Ta5ZrC3 (P3m1)

This crystal was built from Ta5NbC3 (P3m1; itself made from Ta2C by substitution) by replacing Nb by Zr.

How was it computed?
Structure relaxed by r2SCAN in our DFT code. Relaxed separately: PBEsol (our DFT code) and the machine-learned potential MACE-MPA-0.

Computing times, on virtual CPUs of a shared Intel Xeon server
Method | k-points | One run
r2SCAN (our DFT code) | 13×13×2 | 1.9 min on 1 CPU
PBEsol (our DFT code) | 13×13×2 | 69 s on 1 CPU
r2SCAN-L (VASP) | 13×13×2 | not given
r2SCAN+D3(BJ)-ATM (our DFT code) | 13×13×2 | 63 s on 1 CPU
HSE06 (our DFT code) | 12×12×2 | 2.2 min on 6 CPUs
MACE-MPA-0 | n/a | under 1 s on 1 CPU
One run is the wall time to compute the 9-atom cell from scratch, at fixed geometry with those k-points, plus any analysis of its bands, orbitals and charges, which differs between methods.

The formation energy's elemental references include diamond-cubic C. The density of states is a broadened average over interpolated bands, and can be 20% or more from the value at the Fermi level itself.

Where are the atoms?
The crystal is trigonal (P3m1). Its primitive cell in JSON:
{"lattice_angstrom": [[3.1359, 0.0, 0.0], [-1.568, 2.7158, 0.0], [0.0, 0.0, 15.0703]], "species": ["C", "C", "C", "Zr", "Ta", "Ta", "Ta", "Ta", "Ta"], "fractional": [[0.0, 0.0, 0.0059], [0.0, 0.0, 0.3326], [0.0, 0.0, 0.6571], [0.3333, 0.6667, 0.7511], [0.3333, 0.6667, 0.0883], [0.6667, 0.3333, 0.2498], [0.3333, 0.6667, 0.4154], [0.6667, 0.3333, 0.5772], [0.6667, 0.3333, 0.9226]]}

What does the calculation predict?
Formation energy (eV/atom): r2SCAN gives −0.704, PBEsol gives −0.637, MACE-MPA-0 gives −0.613
Volume per atom (Å³): r2SCAN gives 14.26, PBEsol gives 14.02, MACE-MPA-0 gives 14.20
Density of states at E_F (states/eV per atom): r2SCAN gives 0.40, PBEsol gives 0.43
Highest phonon at Γ (cm⁻¹): PBEsol gives 655, MACE-MPA-0 gives 560

It has no band gap in r2SCAN, and the states at the Fermi level are mainly Ta d and Zr d. It has none in HSE06 either.

What is known of its stability?
At 0 K, PBEsol finds it unstable against strain.